Nb5VCoRh (Pmm2)

This crystal was modelled from Nb3Rh (Pm-3n) by making a 1 + 1 superlattice of Rh and Co (001) planes, then replacing 16.7% of the Nb by V in an ordered pattern.

Structure relaxed by r2SCAN in our DFT code. Also run on that structure: LDA (GPAW). Relaxed separately: PBEsol (our DFT code) and the machine-learned potential PET-OMat-S.

Computing times, on virtual CPUs of a shared AMD EPYC server
Method | k-points | One run
r2SCAN (our DFT code) | 7×7×7 | 78 s on 1 CPU
PBEsol (our DFT code) | 7×7×7 | 55 s on 1 CPU
LDA (GPAW) | 7×7×7 | not given
PET-OMat-S | n/a | under 1 s on 1 CPU
One run is the wall time to compute the 8-atom cell from scratch, at fixed geometry with those k-points, plus any analysis of its bands, orbitals and charges, which differs between methods.

The properties listed below are for a state with no moment on Co. The density of states is a broadened average over interpolated bands, and can be 20% or more from the value at the Fermi level itself.

Property | r2SCAN | PBEsol | PET-OMat-S | LDA
Formation energy (eV/atom) | −0.142 | −0.158 | −0.134 | n/a
Volume per atom (Å³) | 16.03 | 15.68 | 16.32 | n/a
Bulk modulus (GPa) | 208 | 214 | 193 | n/a
Density of states within 0.4 eV of E_F (states/eV per atom) | 0.92 | 1.02 | n/a | 1.05
Shear modulus (GPa) | 91 | 91 | 88 | n/a
Debye temperature from elasticity (K) | 426 | 424 | 418 | n/a

It has no band gap in r2SCAN.

At 0 K, PBEsol finds no imaginary vibration at the zone centre. Its r2SCAN energy of mixing from Nb6CoRh and V6CoRh in the Pm-3 structure is +31 meV/atom.

The crystal is orthorhombic (Pmm2). Its primitive cell in fractional coordinates:
a, b, c = 5.013, 5.05, 5.065 Å; α, β, γ = 90°, 90°, 90°
V 0.7506 0 0.5
Nb 0.246 0 0.5
Nb 0.5042 0.2464 0
Nb 0.5042 0.7536 0
Nb 0.9971 0.5 0.7504
Nb 0.9971 0.5 0.2496
Co 0.9991 0 0
Rh 0.5017 0.5 0.5